Relaxed structures: Ag2O

Films of Ag2O with (11-20) faces were cut to different thicknesses. Each has the bulk's composition, and bare surfaces. The in-plane lattice was held at the bulk's, and all atoms relaxed.

The (11-20) surface of Ag2O (P-3m1), 4.6 Å film, relaxed in r2SCAN (VASP):
9
Lattice="4.8831 0 0 0 5.5041 0 0 0 16.0874" pbc="T T F"
O 0 2.752 6.407
Ag 3.488 1.018 6.544
Ag 1.395 4.486 6.544
O 0 0 8.044
Ag 1.342 1.871 8.044
Ag 3.541 3.633 8.044
Ag 3.488 1.018 9.543
Ag 1.395 4.486 9.543
O 0 2.752 9.681

The (11-20) surface of Ag2O (P-3m1), 4.6 Å film, relaxed in PBEsol (VASP):
9
Lattice="4.9685 0 0 0 5.348 0 0 0 16.0874" pbc="T T F"
O 0 2.674 6.456
Ag 3.524 0.987 6.591
Ag 1.444 4.361 6.591
O 0 0 8.044
Ag 1.365 1.806 8.044
Ag 3.604 3.542 8.044
Ag 3.524 0.987 9.496
Ag 1.444 4.361 9.496
O 0 2.674 9.632

The (11-20) surface of Ag2O (P-3m1), 6.2 Å film, relaxed in r2SCAN (VASP):
12
Lattice="4.8831 0 0 0 5.5041 0 0 0 17.6311" pbc="T T F"
Ag 3.494 1.021 6.502
O 0 2.752 6.474
Ag 1.389 4.484 6.502
O 0 0 7.909
Ag 1.387 1.842 8.007
Ag 3.496 3.662 8.007
Ag 3.496 0.91 9.624
Ag 1.387 4.594 9.624
O 0 2.752 9.722
Ag 1.389 1.731 11.129
Ag 3.494 3.773 11.129
O 0 0 11.157

The (11-20) surface of Ag2O (P-3m1), 6.2 Å film, relaxed in PBEsol (VASP):
12
Lattice="4.9685 0 0 0 5.348 0 0 0 17.6311" pbc="T T F"
Ag 3.531 0.99 6.574
O 0 2.674 6.571
Ag 1.438 4.358 6.574
O 0 0 7.922
Ag 1.42 1.783 8.03
Ag 3.549 3.565 8.03
Ag 3.549 0.891 9.601
Ag 1.42 4.457 9.601
O 0 2.674 9.709
O 0 0 11.06
Ag 1.438 1.684 11.057
Ag 3.531 3.664 11.057

The (11-20) surface of Ag2O (P-3m1), 7.7 Å film, relaxed in r2SCAN (VASP):
15
Lattice="4.8831 0 0 0 5.5041 0 0 0 19.1747" pbc="T T F"
O 0 2.752 6.374
Ag 3.518 0.999 6.5
Ag 1.365 4.505 6.5
Ag 1.37 1.849 7.946
Ag 3.513 3.655 7.946
O 0 0 8.005
Ag 3.435 0.946 9.587
O 0 2.752 9.587
Ag 1.448 4.558 9.587
O 0 0 11.17
Ag 1.37 1.849 11.229
Ag 3.513 3.655 11.229
Ag 3.518 0.999 12.675
Ag 1.365 4.505 12.675
O 0 2.752 12.801

The (11-20) surface of Ag2O (P-3m1), 7.7 Å film, relaxed in PBEsol (VASP):
15
Lattice="4.9685 0 0 0 5.348 0 0 0 19.1747" pbc="T T F"
O 0 2.674 6.476
Ag 3.557 0.962 6.599
Ag 1.411 4.386 6.599
Ag 1.398 1.792 7.987
Ag 3.571 3.556 7.987
O 0 0 8.07
Ag 3.478 0.922 9.587
O 0 2.674 9.587
Ag 1.491 4.426 9.587
O 0 0 11.104
Ag 1.398 1.792 11.188
Ag 3.571 3.556 11.188
Ag 3.557 0.962 12.575
Ag 1.411 4.386 12.575
O 0 2.674 12.699
